Relaxed structures: PbSnSSe

Superlattices of PbSnSSe and PbSnTeSe were built with (001) interfaces. Each has n planes of S and then n of Te, and n was varied. Indices refer to the conventional cell of the ordered crystal (Cm). Each stands free: its atoms and lattice relaxed, so the two kinds of layer share one in-plane lattice. The two pure crystals are given unstrained, in the same structure.

PbSnSSe (Cm), relaxed in r2SCAN+rVV10 (VASP):
{"group": "Cm", "cell": {"a": 14.524, "b": 4.155, "c": 8.781, "beta": 126.19}, "sites": [["Pb", "2a", 0.1211, 0, 0.4843], ["Pb", "2a", 0.3833, 0.5, 0.9924], ["S", "2a", 0.1456, 0.5, 0.2913], ["S", "2a", 0.1513, 0.5, 0.7982], ["Se", "2a", 0.3523, 0, 0.2464], ["Se", "2a", 0.3596, 0, 0.7422], ["Sn", "2a", 0.1236, 0, 0.965], ["Sn", "2a", 0.3631, 0.5, 0.4801]]}

PbSnSSe (Cm), relaxed in rev-vdW-DF2 (VASP):
{"group": "Cm", "cell": {"a": 14.502, "b": 4.184, "c": 8.723, "beta": 126.12}, "sites": [["Pb", "2a", 0.1218, 0, 0.4866], ["Pb", "2a", 0.3792, 0.5, 0.9943], ["S", "2a", 0.1433, 0.5, 0.282], ["S", "2a", 0.1464, 0.5, 0.7896], ["Se", "2a", 0.3576, 0, 0.2469], ["Se", "2a", 0.3633, 0, 0.7422], ["Sn", "2a", 0.1242, 0, 0.9732], ["Sn", "2a", 0.3643, 0.5, 0.4852]]}

Pb2Sn2TeSSe2 (Cm), 1 + 1 superlattice, relaxed in r2SCAN+rVV10 (VASP):
{"group": "Cm", "cell": {"a": 14.904, "b": 4.288, "c": 8.891, "beta": 126.03}, "sites": [["Pb", "2a", 0.1187, 0, 0.0173], ["Pb", "2a", 0.3725, 0.5, 0.5245], ["S", "2a", 0.3473, 0, 0.709], ["Se", "2a", 0.1409, 0.5, 0.2594], ["Se", "2a", 0.1478, 0.5, 0.7531], ["Sn", "2a", 0.1338, 0, 0.5224], ["Sn", "2a", 0.3716, 0.5, 0.9907], ["Te", "2a", 0.3676, 0, 0.2235]]}

Pb2Sn2TeSSe2 (Cm), 1 + 1 superlattice, relaxed in rev-vdW-DF2 (VASP):
{"group": "Cm", "cell": {"a": 14.874, "b": 4.305, "c": 8.81, "beta": 125.87}, "sites": [["Pb", "2a", 0.1274, 0, 0.4801], ["Pb", "2a", 0.3765, 0.5, 0.9874], ["S", "2a", 0.1509, 0.5, 0.2796], ["Se", "2a", 0.3578, 0, 0.2434], ["Se", "2a", 0.3618, 0, 0.7372], ["Sn", "2a", 0.1307, 0, 0.0218], ["Sn", "2a", 0.3684, 0.5, 0.4862], ["Te", "2a", 0.1265, 0.5, 0.7644]]}

Pb2Sn2TeSSe2 (Cm), 2 + 2 superlattice, relaxed in r2SCAN+rVV10 (VASP):
{"group": "Cm", "cell": {"a": 14.909, "b": 4.268, "c": 15.091, "beta": 106.68}, "sites": [["Pb", "2a", 0.1029, 0.5, 0.4866], ["Pb", "2a", 0.1043, 0, 0.2307], ["Pb", "2a", 0.1138, 0, 0.9946], ["Pb", "2a", 0.1406, 0.5, 0.7649], ["S", "2a", 0.2526, 0, 0.9087], ["S", "2a", 0.4881, 0, 0.1383], ["Se", "2a", 0.0065, 0, 0.3645], ["Se", "2a", 0.0162, 0.5, 0.8739], ["Se", "2a", 0.2678, 0.5, 0.122], ["Se", "2a", 0.2735, 0, 0.6266], ["Sn", "2a", 0.361, 0.5, 0.9921], ["Sn", "2a", 0.3675, 0, 0.4969], ["Sn", "2a", 0.3703, 0, 0.2345], ["Sn", "2a", 0.3729, 0.5, 0.7416], ["Te", "2a", 0.0126, 0, 0.6412], ["Te", "2a", 0.2494, 0.5, 0.3828]]}

Pb2Sn2TeSSe2 (Cm), 2 + 2 superlattice, relaxed in rev-vdW-DF2 (VASP):
{"group": "Cm", "cell": {"a": 14.911, "b": 4.291, "c": 14.986, "beta": 107.34}, "sites": [["Pb", "2a", 0.3574, 0, 0.2324], ["Pb", "2a", 0.3805, 0.5, 0.0037], ["Pb", "2a", 0.3869, 0, 0.5086], ["Pb", "2a", 0.3957, 0.5, 0.7676], ["S", "2a", 0.0172, 0.5, 0.868], ["S", "2a", 0.2482, 0.5, 0.0968], ["Se", "2a", 0.2332, 0.5, 0.3747], ["Se", "2a", 0.2381, 0, 0.8787], ["Se", "2a", 0.4897, 0, 0.1287], ["Se", "2a", 0.4956, 0.5, 0.6341], ["Sn", "2a", 0.1229, 0, 0.2538], ["Sn", "2a", 0.1276, 0.5, 0.7611], ["Sn", "2a", 0.1316, 0.5, 0.5], ["Sn", "2a", 0.1344, 0, 0.0025], ["Te", "2a", 0.2518, 0, 0.6256], ["Te", "2a", 0.4892, 0.5, 0.3639]]}

PbSnTeSe (Cm), relaxed in r2SCAN+rVV10 (VASP):
{"group": "Cm", "cell": {"a": 15.211, "b": 4.373, "c": 9.314, "beta": 127.0}, "sites": [["Pb", "2a", 0.1278, 0, 0.5051], ["Pb", "2a", 0.3858, 0.5, 0.9696], ["Se", "2a", 0.3546, 0, 0.2536], ["Se", "2a", 0.3581, 0, 0.7386], ["Sn", "2a", 0.1336, 0, 0.0035], ["Sn", "2a", 0.3707, 0.5, 0.4692], ["Te", "2a", 0.1315, 0.5, 0.2724], ["Te", "2a", 0.1378, 0.5, 0.788]]}

PbSnTeSe (Cm), relaxed in rev-vdW-DF2 (VASP):
{"group": "Cm", "cell": {"a": 15.217, "b": 4.387, "c": 9.264, "beta": 127.07}, "sites": [["Pb", "2a", 0.1296, 0, 0.5075], ["Pb", "2a", 0.3819, 0.5, 0.9739], ["Se", "2a", 0.3593, 0, 0.2533], ["Se", "2a", 0.3622, 0, 0.7408], ["Sn", "2a", 0.1348, 0, 0.008], ["Sn", "2a", 0.3721, 0.5, 0.4748], ["Te", "2a", 0.1287, 0.5, 0.2647], ["Te", "2a", 0.1314, 0.5, 0.7769]]}
